Crystal record: CrSbO3 (R3c)

The starting structure is that of InSbNi2O6 (R3), with Ni replaced by Cr, and In replaced by Sb.

Method
VASP relaxed the atoms and the lattice in PBE+U, with PBE PAW potentials (O, Cr_pv, Sb), a 520 eV cutoff, Gaussian smearing of 0.05 eV, U = 3.7 eV on Cr d and 5×5×5 k-points along the computed cell's own vectors. r2SCAN was run once at that geometry, with no U, from the same starting spins. Its potential for Cr has the 3p shell in the core. The spins are collinear and spin–orbit coupling is left out, so no moment has an orbital part. An atom's moment is the part within a sphere round it, so the atoms' moments needn't add up to the cell's. In a test, such moments on V to Ni lay typically 0.2 to 0.4 μB from measured ordered moments. In a test, a search of spin orders like the one below ended with antiparallel spins for three in four known antiferromagnets, and with parallel ones for seven in eight ferromagnets.

Computing times, on virtual CPUs of a shared server
Method | k-points | Work | Runs | Total CPU time
PBE+U (VASP) | 5×5×5 | 1 cell of 10 atoms, relaxed | 5 | 32 min
r2SCAN (VASP) | 5×5×5 | 1 cell of 10 atoms, fixed geometry | 1 | 4.7 min
A total includes any relaxation, mostly from another method's geometry, and further runs for band edges, spin states, other properties or references, whose cells and meshes can differ.

The PBE+U formation energy is against the pure elements, each relaxed by the same method but with no U on Cr. It includes the fitted corrections of Wang et al. (2021) that the Materials Project uses: −0.687 eV for each O and −1.999 eV for each Cr. In a test on known compounds, such values lay typically 0.05 eV per atom from measured enthalpies, and over 0.18 in one case of ten. It doesn't show whether the crystal is stable against other compounds.

Structure
The crystal is trigonal, R3c (No. 161, hexagonal axes), with a = 5.613 Å, c = 14.136 Å. These and the sites are of the conventional cell, and the computed one has 10 atoms.

Element | Site | Position | Spin moment in PBE+U (μB) | Spin moment in r2SCAN (μB)
O | 18b | 0.1060, 0.3082, 0.0972 | −0.02 | 0.00
Cr | 6a | 0, 0, 0.4968 | 2.92 | 2.87
Sb | 6a | 0, 0, 0.2000 | 0.02 | 0.02

Results
Net spin moment of the 10-atom cell: PBE+U gives 6.00 μB, r2SCAN gives 6.00 μB
Formation energy: PBE+U gives −1.955 eV/atom
Volume: PBE+U gives 12.85 Å³ per atom

In PBE+U the state given has parallel spins, and a gap at the computed k-points. Its spins started with sizes of 4 μB on Cr. The crystal was first relaxed from a start with parallel spins, and two other patterns of signs were then tried at that geometry. The first state is the one given. The nearest other had antiparallel spins that cancel, and lay 2 meV per atom of Cr above it. So small a difference leaves the true order open. The relaxation kept the symmetry of the atoms and their starting spins. Any distortions of under 0.02 Å were then averaged out. The crystal started in the space group R3 and ended in R3c.